Tetragonal Rh4PtGa5 from first principles

The starting structure is a calculated one from the Alexandria database (agm003639007).

How was it computed?
Structure relaxed by r2SCAN in our DFT code. Also run on that structure: the hybrid HSE06 (our DFT code). Relaxed separately: PBEsol (our DFT code).

Computing times, on virtual CPUs of a shared AMD EPYC server
Method | k-points | One run
r2SCAN (our DFT code) | 12×12×2 | 81 s on 1 CPU
r2SCAN (VASP) | 12×12×2 | not given
PBEsol (our DFT code) | 12×12×2 | 45 s on 1 CPU
r2SCAN+SOC (our DFT code) | 12×12×2 | 61 s on 2 CPUs
HSE06 (our DFT code) | 11×11×2 | 34 s on 6 CPUs
HSEsol (our DFT code) | 11×11×2 | 35 s on 6 CPUs
One run is the wall time to compute the 10-atom cell from scratch, at fixed geometry with those k-points, plus any analysis of its bands, orbitals and charges, which differs between methods.

HSE06 tends to make a metal's bands too wide and its moments too large, so a GGA is often nearer to measurement. The density of states is a broadened average over interpolated bands, and can be 20% or more from the value at the Fermi level itself.

Where are the atoms?
The crystal is tetragonal (P4/mmm). Its primitive cell in JSON:
{"lattice_angstrom": [[2.9258, 0.0, 0.0], [0.0, 2.9258, 0.0], [0.0, 0.0, 16.1405]], "species": ["Ga", "Ga", "Ga", "Ga", "Ga", "Rh", "Rh", "Rh", "Rh", "Pt"], "fractional": [[0.5, 0.5, 0.5], [0.5, 0.5, 0.1096], [0.5, 0.5, 0.8904], [0.5, 0.5, 0.3058], [0.5, 0.5, 0.6942], [0.0, 0.0, 0.2082], [0.0, 0.0, 0.7918], [0.0, 0.0, 0.4036], [0.0, 0.0, 0.5964], [0.0, 0.0, 0.0]]}

What does the calculation predict?
Property | r2SCAN | HSE06 | PBEsol
Formation energy (eV/atom) | −0.674 | n/a | −0.662
Volume per atom (Å³) | 13.82 | n/a | 13.69
Bulk modulus (GPa) | n/a | n/a | 206
Density of states at E_F (states/eV per atom) | 0.33 | 0.25 | 0.36

It has no band gap in r2SCAN. It has none in HSE06 or HSEsol either.

What is known of its stability?
At 0 K, PBEsol finds no imaginary vibration at the zone centre, though the machine-learned potential MACE-MPA-0 finds a vibration that is very soft or unstable.